Relaxed structures: Ti2Rh6B

In Ti2Rh6B, one Ti atom in 8 was replaced by Zr, Nb or Ta. All runs used one cell of 36 atoms, in which the atoms and the lattice relaxed.

Ti2Rh6B (Fm-3m), relaxed in r2SCAN+SOC:
{"group": "Fm-3m", "cell": {"a": 7.835}, "sites": [["B", "4a", 0, 0, 0], ["Rh", "24e", 0, 0, 0.2582], ["Ti", "8c", 0.25, 0.25, 0.25]]}

Ti2Rh6B (Fm-3m), relaxed in HSE06:
{"group": "Fm-3m", "cell": {"a": 7.795}, "sites": [["B", "4a", 0, 0, 0], ["Rh", "24e", 0, 0, 0.2577], ["Ti", "8c", 0.25, 0.25, 0.25]]}

Zr substituting for Ti in Ti2Rh6B (Fm-3m), 1 in 8, relaxed in r2SCAN:
{"group": "P-43m", "cell": {"a": 7.858}, "sites": [["B", "4e", 0.251, 0.251, 0.749], ["Rh", "12i", 0.0074, 0.2489, 0.2489], ["Rh", "12i", 0.2463, 0.2463, 0.4912], ["Ti", "1a", 0, 0, 0], ["Ti", "3c", 0, 0.5, 0.5], ["Ti", "3d", 0, 0, 0.5], ["Zr", "1b", 0.5, 0.5, 0.5]]}

Zr substituting for Ti in Ti2Rh6B (Fm-3m), 1 in 8, relaxed in PBEsol:
{"group": "P-43m", "cell": {"a": 7.818}, "sites": [["B", "4e", 0.251, 0.251, 0.749], ["Rh", "12i", 0.0077, 0.2489, 0.2489], ["Rh", "12i", 0.2465, 0.2465, 0.4907], ["Ti", "1a", 0, 0, 0], ["Ti", "3c", 0, 0.5, 0.5], ["Ti", "3d", 0, 0, 0.5], ["Zr", "1b", 0.5, 0.5, 0.5]]}

Zr substituting for Ti in Ti2Rh6B (Fm-3m), 1 in 8, relaxed in r2SCAN+SOC:
{"group": "P-43m", "cell": {"a": 7.858}, "sites": [["B", "4e", 0.251, 0.251, 0.749], ["Rh", "12i", 0.0073, 0.2489, 0.2489], ["Rh", "12i", 0.2463, 0.2463, 0.4912], ["Ti", "1a", 0, 0, 0], ["Ti", "3c", 0, 0.5, 0.5], ["Ti", "3d", 0, 0, 0.5], ["Zr", "1b", 0.5, 0.5, 0.5]]}

Zr substituting for Ti in Ti2Rh6B (Fm-3m), 1 in 8, relaxed in HSE06:
{"group": "P-43m", "cell": {"a": 7.819}, "sites": [["B", "4e", 0.2509, 0.2509, 0.7491], ["Rh", "12i", 0.0069, 0.2489, 0.2489], ["Rh", "12i", 0.2463, 0.2463, 0.4918], ["Ti", "1a", 0, 0, 0], ["Ti", "3c", 0, 0.5, 0.5], ["Ti", "3d", 0, 0, 0.5], ["Zr", "1b", 0.5, 0.5, 0.5]]}

Nb substituting for Ti in Ti2Rh6B (Fm-3m), 1 in 8, relaxed in r2SCAN:
{"group": "P-43m", "cell": {"a": 7.845}, "sites": [["B", "4e", 0.2492, 0.2492, 0.7508], ["Nb", "1b", 0.5, 0.5, 0.5], ["Rh", "12i", 0.0084, 0.25, 0.25], ["Rh", "12i", 0.25, 0.25, 0.4922], ["Ti", "1a", 0, 0, 0], ["Ti", "3c", 0, 0.5, 0.5], ["Ti", "3d", 0, 0, 0.5]]}

Nb substituting for Ti in Ti2Rh6B (Fm-3m), 1 in 8, relaxed in PBEsol:
{"group": "P-43m", "cell": {"a": 7.806}, "sites": [["B", "4e", 0.2493, 0.2493, 0.7507], ["Nb", "1b", 0.5, 0.5, 0.5], ["Rh", "12i", 0.0087, 0.25, 0.25], ["Rh", "12i", 0.25, 0.25, 0.4918], ["Ti", "1a", 0, 0, 0], ["Ti", "3c", 0, 0.5, 0.5], ["Ti", "3d", 0, 0, 0.5]]}

Nb substituting for Ti in Ti2Rh6B (Fm-3m), 1 in 8, relaxed in r2SCAN+SOC:
{"group": "P-43m", "cell": {"a": 7.845}, "sites": [["B", "4e", 0.2492, 0.2492, 0.7508], ["Nb", "1b", 0.5, 0.5, 0.5], ["Rh", "12i", 0.0084, 0.25, 0.25], ["Rh", "12i", 0.25, 0.25, 0.4922], ["Ti", "1a", 0, 0, 0], ["Ti", "3c", 0, 0.5, 0.5], ["Ti", "3d", 0, 0, 0.5]]}

Nb substituting for Ti in Ti2Rh6B (Fm-3m), 1 in 8, relaxed in HSE06:
{"group": "P-43m", "cell": {"a": 7.805}, "sites": [["B", "4e", 0.2493, 0.2493, 0.7507], ["Nb", "1b", 0.5, 0.5, 0.5], ["Rh", "12i", 0.0078, 0.25, 0.25], ["Rh", "12i", 0.2501, 0.2501, 0.4926], ["Ti", "1a", 0, 0, 0], ["Ti", "3c", 0, 0.5, 0.5], ["Ti", "3d", 0, 0, 0.5]]}

Ta substituting for Ti in Ti2Rh6B (Fm-3m), 1 in 8, relaxed in r2SCAN:
{"group": "P-43m", "cell": {"a": 7.844}, "sites": [["B", "4e", 0.2486, 0.2486, 0.7514], ["Rh", "12i", 0.0087, 0.2502, 0.2502], ["Rh", "12i", 0.2503, 0.2503, 0.4926], ["Ta", "1b", 0.5, 0.5, 0.5], ["Ti", "1a", 0, 0, 0], ["Ti", "3c", 0, 0.5, 0.5], ["Ti", "3d", 0, 0, 0.5]]}

Ta substituting for Ti in Ti2Rh6B (Fm-3m), 1 in 8, relaxed in PBEsol:
{"group": "P-43m", "cell": {"a": 7.806}, "sites": [["B", "4e", 0.2488, 0.2488, 0.7512], ["Rh", "12i", 0.0089, 0.2501, 0.2501], ["Rh", "12i", 0.2501, 0.2501, 0.4921], ["Ta", "1b", 0.5, 0.5, 0.5], ["Ti", "1a", 0, 0, 0], ["Ti", "3c", 0, 0.5, 0.5], ["Ti", "3d", 0, 0, 0.5]]}

Ta substituting for Ti in Ti2Rh6B (Fm-3m), 1 in 8, relaxed in r2SCAN+SOC:
{"group": "P-43m", "cell": {"a": 7.844}, "sites": [["B", "4e", 0.2486, 0.2486, 0.7514], ["Rh", "12i", 0.0087, 0.2502, 0.2502], ["Rh", "12i", 0.2503, 0.2503, 0.4926], ["Ta", "1b", 0.5, 0.5, 0.5], ["Ti", "1a", 0, 0, 0], ["Ti", "3c", 0, 0.5, 0.5], ["Ti", "3d", 0, 0, 0.5]]}

Ta substituting for Ti in Ti2Rh6B (Fm-3m), 1 in 8, relaxed in HSE06:
{"group": "P-43m", "cell": {"a": 7.805}, "sites": [["B", "4e", 0.2488, 0.2488, 0.7512], ["Rh", "12i", 0.008, 0.2501, 0.2501], ["Rh", "12i", 0.2502, 0.2502, 0.493], ["Ta", "1b", 0.5, 0.5, 0.5], ["Ti", "1a", 0, 0, 0], ["Ti", "3c", 0, 0.5, 0.5], ["Ti", "3d", 0, 0, 0.5]]}
